Trigonal CuPSTe from first principles

This crystal was derived from CuSbSTe (P3m1; itself made from MgTe by substitution) by replacing Sb by P.

Method
Structure relaxed by PBEsol in the program VASP. Relaxed separately: the machine-learned potential PET-MAD-S 1.6 and RPBE (Quantum ESPRESSO).

Computing times, on virtual CPUs of a shared server
Method | k-points | One run
PBEsol (VASP) | 8×8×5 | not given
RPBE (Quantum ESPRESSO) | 8×8×5 | 2 min on 1 CPU
rSCAN (GPAW) | 8×8×5 | not given
PET-MAD-S 1.6 | n/a | under 1 s on 1 CPU
One run is the wall time to compute the 4-atom cell from scratch, at fixed geometry with those k-points, plus any analysis of its bands, orbitals and charges, which differs between methods.

A machine-learned potential finds that this structure, once disturbed, distorts and gains at least 95 meV per atom. Spin-orbit coupling is left out of the properties listed below, though the crystal holds Te. The formation energy's elemental references include orthorhombic P and the S8 molecule.

Structure
The crystal is trigonal (P3m1). Its primitive cell in POSCAR format:
CuPSTe
1.0
4.1618 0 0
-2.0809 3.6042 0
0 0 5.8967
S Cu P Te
1 1 1 1
Direct
0.6667 0.3333 0.8893
0.6667 0.3333 0.5116
0.3333 0.6667 0.9594
0.3333 0.6667 0.3797

Cu has 1 S at 2.23 and 3 Te at 2.53 Å.

Properties
Property | PBEsol | PET-MAD-S 1.6 | RPBE
Band gap (eV) | 0.11 | n/a | 0.33
Formation energy (eV/atom) | 0.101 | 0.138 | n/a
Volume per atom (Å³) | 22.11 | 22.99 | 24.18
Highest TO phonon at Γ (cm⁻¹) | 341 | 323 | n/a

Stability
At 0 K, PBEsol finds it unstable, with imaginary vibration at the zone centre (down to 199i cm⁻¹). In PBEsol it is unstable against its elements.